Orthorhombic Co6AgCu7 from first principles

The starting structure is that of Cu (P6_3/mmc), with 1/14 of the Cu replaced by Ag and 3/7 of the Cu replaced by Co in one ordered arrangement.

How was it computed?
The geometry is from PBEsol (420 eV cutoff) under symmetry constraints. Values from the machine-learned potential PET-OMat-S and r2SCAN follow a separate relaxation.

Computing times, on virtual CPUs of a shared AMD EPYC server
Method | k-points | One run
PBEsol | 12×8×12 | 2.8 min on 8 CPUs
r2SCAN | 12×8×12 | 85 s on 16 CPUs
PET-OMat-S | n/a | under 1 s on 1 CPU
One run is the wall time to compute the 14-atom cell from scratch, at fixed geometry with those k-points, plus any analysis of its bands, orbitals and charges, which differs between methods.

The density of states is a broadened average over interpolated bands, and can be 20% or more from the value at the Fermi level itself. Bulk Co6AgCu7 was computed with parallel spins. At its relaxed geometry under PBEsol, the lower of two antiparallel starts ends within 15 meV per magnetic atom, so the true order is left open.

What does the calculation predict?
Property | Method and value
Formation energy (eV/atom) | PBEsol gives 0.143, PET-OMat-S gives 0.135, r2SCAN gives 0.145
Bulk modulus (GPa) | PET-OMat-S gives 153
Density of states within 0.4 eV of E_F (states/eV per atom) | PBEsol gives 0.81, r2SCAN gives 0.63

What is known of its stability?
At 0 K, PET-OMat-S finds no imaginary vibration at the zone centre. In PBEsol it is unstable against its elements.

Where are the atoms?
data_Co6AgCu7
_symmetry_space_group_name_H-M 'Amm2'
_symmetry_Int_Tables_number 38
_cell_length_a 4.099
_cell_length_b 2.509
_cell_length_c 30.913
_cell_angle_alpha 90
_cell_angle_beta 90
_cell_angle_gamma 90
loop_
_atom_site_label
_atom_site_fract_x
_atom_site_fract_y
_atom_site_fract_z
Co1 0 0 0.9584
Co2 0.5 0 0.4795
Co3 0 0 0.2302
Co4 0 0 0.6651
Co5 0 0 0.5242
Co6 0.5 0 0.0454
Cu1 0 0 0.387
Cu2 0.5 0 0.9099
Cu3 0.5 0 0.3396
Cu4 0.5 0 0.7566
Cu5 0.5 0 0.1858
Cu6 0 0 0.0942
Cu7 0.5 0 0.6164
Ag1 0 0 0.8077